Relaxed structures: InGa2AlAs4

One point defect at a time was put into InGa2AlAs4: Al vacancy; In-on-Ga antisite (site 1 of 2); As vacancy (next to 2 Al, 1 Ga and 1 In). The perfect cell has 32 atoms. Its lattice was held, and the atoms relaxed.

InGa2AlAs4 (Pm), relaxed in r2SCAN (VASP):
{"group": "Pm", "cell": {"a": 7.076, "b": 4.088, "c": 7.085, "beta": 109.4}, "sites": [["Al", "1a", 0.9995, 0, 0.0003], ["As", "1a", 0.3639, 0, 0.1354], ["As", "1a", 0.8752, 0, 0.6255], ["As", "1b", 0.3704, 0.5, 0.6109], ["As", "1b", 0.8905, 0.5, 0.1292], ["Ga", "1a", 0.5, 0, 0.4997], ["Ga", "1b", 0.9996, 0.5, 0.499], ["In", "1b", 0.5009, 0.5, 0]]}

A neutral Al vacancy in InGa2AlAs4 (Pm), 32-atom cell, relaxed in r2SCAN (VASP):
31
Lattice="4.7272 0 6.6785 -2.3577 8.1764 6.6712 -2.3577 -8.1764 6.6712" pbc="T T T"
Ga 2.394 0 3.381
Ga 1.214 -2.063 6.64
Ga 1.214 2.063 6.64
Al -2.33 0 6.671
As 0.011 -4.097 7.491
As 0.034 0 7.485
As 0.011 4.097 7.491
In 3.564 -2.001 9.794
In 3.564 2.001 9.794
Ga -0.019 -4.08 9.991
Ga 0.001 0 10
Ga -0.019 4.08 9.991
As -1.13 -6.127 10.83
As -1.13 6.127 10.83
As 2.268 -4.035 10.873
As -1.094 -2.03 10.917
As 2.285 0 10.882
As -1.094 2.03 10.917
As 2.268 4.035 10.873
Al 2.361 -4.063 13.339
Al 2.361 4.063 13.339
Ga -1.142 -1.999 13.408
Ga -1.142 1.999 13.408
As 1.266 -6.225 13.844
As 1.266 6.225 13.844
As 1.213 -2.014 14.187
As 1.213 2.014 14.187
As -2.316 0 14.258
In 1.125 -1.952 16.834
In 1.125 1.952 16.834
As -0.242 0 18.07

A neutral Al vacancy in InGa2AlAs4 (Pm), 32-atom cell, relaxed in PBEsol (VASP):
31
Lattice="4.7248 0 6.6714 -2.3508 8.1688 6.66 -2.3508 -8.1688 6.66" pbc="T T T"
Ga 1.211 -2.067 6.636
Ga 1.211 2.067 6.636
Al -2.33 0 6.651
As 0.013 -4.101 7.472
As 0.033 0 7.465
As 0.013 4.101 7.472
In 3.588 -1.998 9.772
In 3.588 1.998 9.772
Ga -0.015 -4.08 9.972
Ga 0 0 9.975
Ga -0.015 4.08 9.972
As -1.099 -6.137 10.81
As 2.282 -4.046 10.843
As 2.288 0 10.849
As 2.282 4.046 10.843
As -1.099 6.137 10.81
As -1.086 -2.027 10.901
As -1.086 2.027 10.901
Al 2.352 -4.08 13.323
Al 2.352 4.08 13.323
Ga -1.154 -1.969 13.394
Ga -1.154 1.969 13.394
As 1.276 -6.273 13.801
As 1.276 6.273 13.801
As 1.201 -2.015 14.166
As -2.405 0 14.204
As 1.201 2.015 14.166
Ga -2.215 0 16.696
In 1.131 -1.907 16.808
In 1.131 1.907 16.808
As -0.203 0 18.222

A neutral In-on-Ga antisite (site 1 of 2) in InGa2AlAs4 (Pm), 32-atom cell, relaxed in r2SCAN (VASP):
32
Lattice="4.7272 0 6.6785 -2.3577 8.1764 6.6712 -2.3577 -8.1764 6.6712" pbc="T T T"
In 2.353 0 3.339
Ga 1.171 -2.065 6.714
Al -2.359 0 6.674
Ga 1.171 2.065 6.714
As -0.007 -4.111 7.524
As -0.001 0 7.513
As -0.007 4.111 7.524
Ga 0.007 -4.087 10.017
In -3.495 -2.062 9.988
In 3.513 -2.064 10.006
Ga 0.019 0 10.011
In -3.495 2.062 9.988
In 3.513 2.064 10.006
Ga 0.007 4.087 10.017
As -1.162 -6.027 10.934
As 2.258 -4.114 10.924
As -1.053 -2.046 10.854
As 2.275 0 10.923
As -1.053 2.046 10.854
As 2.258 4.114 10.924
As -1.162 6.027 10.934
Ga -1.157 -2.056 13.315
Al -4.712 0 13.343
Ga -1.157 2.056 13.315
Al 2.365 -4.096 13.354
Al 2.365 4.096 13.354
As 1.19 -6.136 14.079
As 1.199 -2.047 14.069
As -2.343 0 14.055
As 1.199 2.047 14.069
As 1.19 6.136 14.079
As 0.037 0 17.618

A neutral In-on-Ga antisite (site 1 of 2) in InGa2AlAs4 (Pm), 32-atom cell, relaxed in PBEsol (VASP):
32
Lattice="4.7248 0 6.6714 -2.3508 8.1688 6.66 -2.3508 -8.1688 6.66" pbc="T T T"
Al 0.005 0 0.006
In 2.348 0 3.331
Al -2.351 -4.091 6.668
Ga 1.175 -2.063 6.706
Al -2.347 0 6.668
Ga 1.175 2.063 6.706
Al -2.351 4.091 6.668
As 0.004 -4.107 7.513
As 0.01 0 7.502
As 0.004 4.107 7.513
Ga 0.009 -4.086 9.998
In -3.483 -2.061 9.973
In 3.512 -2.063 9.994
Ga 0.022 0 9.993
In -3.483 2.061 9.973
In 3.512 2.063 9.994
Ga 0.009 4.086 9.998
As -1.046 -2.045 10.836
As -1.046 2.045 10.836
As -1.157 -6.024 10.917
As 2.258 -4.112 10.906
As 2.275 0 10.905
As 2.258 4.112 10.906
As -1.157 6.024 10.917
Ga -1.146 -2.056 13.294
Ga -1.146 2.056 13.294
As -2.325 0 14.031
As 1.194 -6.13 14.061
As 1.202 -2.045 14.052
As 1.202 2.045 14.052
As 1.194 6.13 14.061
As 0.043 0 17.587

A neutral As vacancy (next to 2 Al, 1 Ga and 1 In) in InGa2AlAs4 (Pm), 32-atom cell, spin-polarized, relaxed in r2SCAN (VASP):
31
Lattice="4.7272 0 6.6785 -2.3577 8.1764 6.6712 -2.3577 -8.1764 6.6712" pbc="T T T"
In -1.184 2.044 3.403
Ga 1.22 -2.016 6.661
Ga 1.199 2.044 6.712
Al -2.37 -0.022 6.968
Al -2.37 4.11 6.968
As -0.028 -4.046 7.501
As 3.555 -1.946 7.472
As 0.052 -0.006 7.602
As 0.052 4.094 7.602
Ga 0.079 -4.119 10.042
In 3.494 -2 10.116
Ga 0.046 -0.011 10.114
Ga 0.046 4.099 10.114
As 2.415 -4.286 10.736
As -1.185 2.044 10.729
As -1.074 -6.132 10.902
As -1.075 -2.085 10.873
As -1.075 6.173 10.873
As 2.252 0.056 11.169
As 2.252 4.032 11.169
Ga -1.739 2.044 13.083
Al 2.361 -4.139 13.223
Ga -1.137 -2.073 13.332
As 1.203 -6.132 14.121
As 1.197 -2.142 14.143
As -2.386 -0.043 14.172
In 1.387 2.044 15.699
Ga -2.279 0.031 16.713
In 1.136 -2.089 16.787
As 0.058 0.198 17.407
Al 0.003 0.05 19.895

A neutral As vacancy (next to 2 Al, 1 Ga and 1 In) in InGa2AlAs4 (Pm), 32-atom cell, spin-polarized, relaxed in PBEsol (VASP):
31
Lattice="4.7248 0 6.6714 -2.3508 8.1688 6.66 -2.3508 -8.1688 6.66" pbc="T T T"
In -1.18 2.042 3.399
Ga 1.221 -2.012 6.648
Ga 1.208 2.042 6.704
Al -2.37 0.014 6.974
Al -2.37 4.07 6.974
As -0.019 -4.034 7.496
As 3.55 -1.957 7.466
As 0.061 0 7.592
As 0.061 4.084 7.592
Ga 0.085 -4.114 10.027
In 3.49 -2 10.106
Ga 0.051 -0.006 10.096
Ga 0.051 4.09 10.096
As 2.429 -4.303 10.708
As -1.197 2.042 10.7
As -1.066 -6.127 10.885
As -1.07 -2.082 10.85
As -1.07 6.166 10.85
As 2.253 0.058 11.16
As 2.253 4.026 11.16
Ga -1.727 2.042 13.069
Al 2.375 -4.136 13.201
Ga -1.13 -2.072 13.308
As 1.213 -6.127 14.108
As 1.199 -2.127 14.126
As -2.37 -0.05 14.156
In 1.387 2.042 15.66
Ga -2.266 0.03 16.687
In 1.139 -2.085 16.766
As 0.078 0.219 17.368
Al 0.024 0.052 19.861
